Crystal record: Ga5B3N7P (P3m1)

This crystal was built from Ga5Al3N7As (P3m1; itself made from GaN by substitution) by replacing Al by B, then replacing As by P.

Method
r2SCAN+rVV10: meta-GGA DFT (our DFT code), gave the structure
rVV10: plane-wave DFT (our DFT code), relaxed for itself

Computing times, on virtual CPUs of a shared AMD EPYC server
Method | k-points | One run
r2SCAN+rVV10 (our DFT code) | 12×12×1 | 52 s on 1 CPU
r2SCAN+rVV10 (VASP) | 12×12×1 | not given
rVV10 (our DFT code) | 12×12×1 | 33 s on 1 CPU
TM (VASP) | 12×12×1 | not given
r2SCAN (VASP) | 12×12×1 | not given
HSE06 (our DFT code) | 11×11×1 | 59 s on 4 CPUs
HISS (our DFT code) | 11×11×1 | 51 s on 4 CPUs
One run is the wall time to compute the 16-atom cell from scratch, at fixed geometry with those k-points, plus any analysis of its bands, orbitals and charges, which differs between methods.

A machine-learned potential finds that this structure, once disturbed, distorts and gains at least 34 meV per atom. The formation energy's elemental references include orthorhombic P. The density of states is a broadened average over interpolated bands, and can be 20% or more from the value at the Fermi level itself.

Structure
The crystal is trigonal, P3m1 (No. 156), with a = 2.901 Å, c = 22.823 Å. Its sites are N 1c (2/3, 1/3, 0.2371), 1b (1/3, 2/3, 0.1470), 1c (2/3, 1/3, 0.4447), 1b (1/3, 2/3, 0.3268), 1c (2/3, 1/3, 0.6537), 1b (1/3, 2/3, 0.5648), 1c (2/3, 1/3, 0.0270); B 1c (2/3, 1/3, 0.1700), 1b (1/3, 2/3, 0.2610), 1c (2/3, 1/3, 0.5878); Ga 1c (2/3, 1/3, 0.3620), 1b (1/3, 2/3, 0.4804), 1b (1/3, 2/3, 0.6899), 1c (2/3, 1/3, 0.9428), 1b (1/3, 2/3, 0.0624); P 1b (1/3, 2/3, 0.7927).

Properties
Property | Method and value
Formation energy (eV/atom) | r2SCAN+rVV10 gives −0.434, rVV10 gives −0.286
Volume per atom (Å³) | r2SCAN+rVV10 gives 10.40, rVV10 gives 10.92
Density of states within 0.4 eV of E_F (states/eV per atom) | r2SCAN+rVV10 gives 0.09, rVV10 gives 0.12
Highest phonon at Γ (cm⁻¹) | rVV10 gives 1112

It has no band gap in r2SCAN+rVV10, and the states at the Fermi level are mainly P p and N p. It has none in HSE06 or HISS either.

Stability
At 0 K, rVV10 finds no imaginary vibration at the zone centre.